Relaxed structures: ScHf4Zn5

Films of ScHf4Zn5 with (110) faces were cut to different thicknesses. Each has the bulk's composition, and bare surfaces. The in-plane lattice was held at the bulk's, and all atoms relaxed.

The (110) surface of ScHf4Zn5 (P4/mmm), 4.6 Å film, relaxed in r2SCAN:
20
Lattice="16.5329 0 0 0 4.6368 0 0 0 15.3009" pbc="T T F"
Zn 5.16 0 6.331
Zn 11.373 0 6.331
Hf 6.675 2.318 6.419
Hf 9.858 2.318 6.419
Zn 8.266 0 6.525
Sc 0 2.318 6.512
Hf 3.623 2.318 6.55
Hf 12.91 2.318 6.55
Zn 1.84 0 6.679
Zn 14.693 0 6.679
Zn 1.84 2.318 8.622
Zn 14.693 2.318 8.622
Sc 0 0 8.789
Hf 3.623 0 8.751
Hf 12.91 0 8.751
Zn 8.266 2.318 8.776
Hf 6.675 0 8.882
Hf 9.858 0 8.882
Zn 5.16 2.318 8.97
Zn 11.373 2.318 8.97

The (110) surface of ScHf4Zn5 (P4/mmm), 4.6 Å film, relaxed in PBEsol:
20
Lattice="16.3965 0 0 0 4.6052 0 0 0 15.3009" pbc="T T F"
Zn 5.119 0 6.316
Zn 11.278 0 6.316
Zn 8.198 0 6.474
Sc 0 2.303 6.52
Hf 6.626 2.303 6.464
Hf 9.771 2.303 6.464
Hf 3.586 2.303 6.584
Hf 12.811 2.303 6.584
Zn 1.805 0 6.662
Zn 14.592 0 6.662
Zn 1.805 2.303 8.639
Zn 14.592 2.303 8.639
Hf 3.586 0 8.717
Hf 12.811 0 8.717
Sc 0 0 8.781
Hf 6.626 0 8.837
Hf 9.771 0 8.837
Zn 8.198 2.303 8.827
Zn 5.119 2.303 8.985
Zn 11.278 2.303 8.985

The (110) surface of ScHf4Zn5 (P4/mmm), 6.9 Å film, relaxed in r2SCAN:
30
Lattice="16.5329 0 0 0 4.6368 0 0 0 17.6019" pbc="T T F"
Zn 5.023 0 6.375
Zn 8.266 0 6.391
Zn 11.51 0 6.375
Sc 0 2.318 6.352
Zn 1.751 0 6.539
Zn 14.782 0 6.539
Hf 6.645 2.318 6.494
Hf 9.888 2.318 6.494
Hf 3.41 2.318 6.63
Hf 13.123 2.318 6.63
Sc 0 0 8.801
Hf 3.396 0 8.801
Hf 6.66 0 8.801
Hf 9.873 0 8.801
Hf 13.137 0 8.801
Zn 1.582 2.318 8.801
Zn 5.094 2.318 8.801
Zn 8.266 2.318 8.801
Zn 11.439 2.318 8.801
Zn 14.951 2.318 8.801
Hf 3.41 2.318 10.972
Hf 13.123 2.318 10.972
Zn 1.751 0 11.063
Zn 14.782 0 11.063
Hf 6.645 2.318 11.108
Hf 9.888 2.318 11.108
Zn 5.023 0 11.227
Zn 8.266 0 11.211
Zn 11.51 0 11.227
Sc 0 2.318 11.25

The (110) surface of ScHf4Zn5 (P4/mmm), 6.9 Å film, relaxed in PBEsol:
30
Lattice="16.3965 0 0 0 4.6052 0 0 0 17.6019" pbc="T T F"
Zn 4.969 0 6.393
Zn 8.198 0 6.392
Zn 11.428 0 6.393
Sc 0 2.303 6.373
Zn 1.708 0 6.542
Zn 14.688 0 6.542
Hf 6.587 2.303 6.546
Hf 9.809 2.303 6.546
Hf 3.353 2.303 6.666
Hf 13.044 2.303 6.666
Sc 0 0 8.801
Hf 3.356 0 8.801
Hf 6.603 0 8.801
Hf 9.793 0 8.801
Hf 13.041 0 8.801
Zn 1.539 2.303 8.801
Zn 5.033 2.303 8.801
Zn 8.198 2.303 8.801
Zn 11.364 2.303 8.801
Zn 14.858 2.303 8.801
Hf 3.353 2.303 10.936
Hf 13.044 2.303 10.936
Zn 1.708 0 11.06
Zn 14.688 0 11.06
Hf 6.587 2.303 11.056
Hf 9.809 2.303 11.056
Zn 4.969 0 11.209
Zn 8.198 0 11.21
Zn 11.428 0 11.209
Sc 0 2.303 11.228

The (110) surface of ScHf4Zn5 (P4/mmm), 9.2 Å film, relaxed in r2SCAN:
40
Lattice="16.5329 0 0 0 4.6368 0 0 0 19.9028" pbc="T T F"
Zn 8.266 0 6.322
Sc 0 2.318 6.302
Zn 4.997 0 6.402
Zn 11.536 0 6.402
Hf 6.665 2.318 6.426
Hf 9.868 2.318 6.426
Zn 1.85 0 6.522
Zn 14.683 0 6.522
Hf 3.449 2.318 6.674
Hf 13.084 2.318 6.674
Sc 0 0 8.71
Hf 6.663 0 8.71
Hf 9.87 0 8.71
Zn 1.556 2.318 8.775
Zn 8.266 2.318 8.828
Zn 14.977 2.318 8.775
Hf 3.354 0 8.877
Hf 13.179 0 8.877
Zn 5.115 2.318 8.856
Zn 11.417 2.318 8.856
Zn 5.115 0 11.047
Zn 11.417 0 11.047
Hf 3.354 2.318 11.025
Hf 13.179 2.318 11.025
Zn 1.556 0 11.128
Zn 8.266 0 11.074
Zn 14.977 0 11.128
Sc 0 2.318 11.193
Hf 6.663 2.318 11.193
Hf 9.87 2.318 11.193
Hf 3.449 0 13.229
Hf 13.084 0 13.229
Zn 1.85 2.318 13.381
Zn 14.683 2.318 13.381
Hf 6.665 0 13.477
Hf 9.868 0 13.477
Zn 4.997 2.318 13.501
Zn 11.536 2.318 13.501
Sc 0 0 13.601
Zn 8.266 2.318 13.581

The (110) surface of ScHf4Zn5 (P4/mmm), 9.2 Å film, relaxed in PBEsol:
40
Lattice="16.3965 0 0 0 4.6052 0 0 0 19.9028" pbc="T T F"
Zn 8.198 0 6.255
Sc 0 2.303 6.343
Zn 4.949 0 6.397
Zn 11.447 0 6.397
Zn 1.835 0 6.534
Zn 14.562 0 6.534
Hf 6.631 2.303 6.477
Hf 9.766 2.303 6.477
Hf 3.424 2.303 6.75
Hf 12.973 2.303 6.75
Sc 0 0 8.692
Hf 6.618 0 8.681
Hf 9.778 0 8.681
Zn 1.521 2.303 8.805
Zn 14.876 2.303 8.805
Hf 3.334 0 8.893
Hf 13.063 0 8.893
Zn 5.102 2.303 8.891
Zn 8.198 2.303 8.879
Zn 11.295 2.303 8.891
Zn 5.102 0 11.012
Zn 8.198 0 11.024
Zn 11.295 0 11.012
Hf 3.334 2.303 11.01
Hf 13.063 2.303 11.01
Zn 1.521 0 11.098
Zn 14.876 0 11.098
Sc 0 2.303 11.211
Hf 6.618 2.303 11.222
Hf 9.778 2.303 11.222
Hf 3.424 0 13.153
Hf 12.973 0 13.153
Hf 6.631 0 13.425
Hf 9.766 0 13.425
Zn 1.835 2.303 13.369
Zn 14.562 2.303 13.369
Zn 4.949 2.303 13.506
Zn 11.447 2.303 13.506
Sc 0 0 13.56
Zn 8.198 2.303 13.647
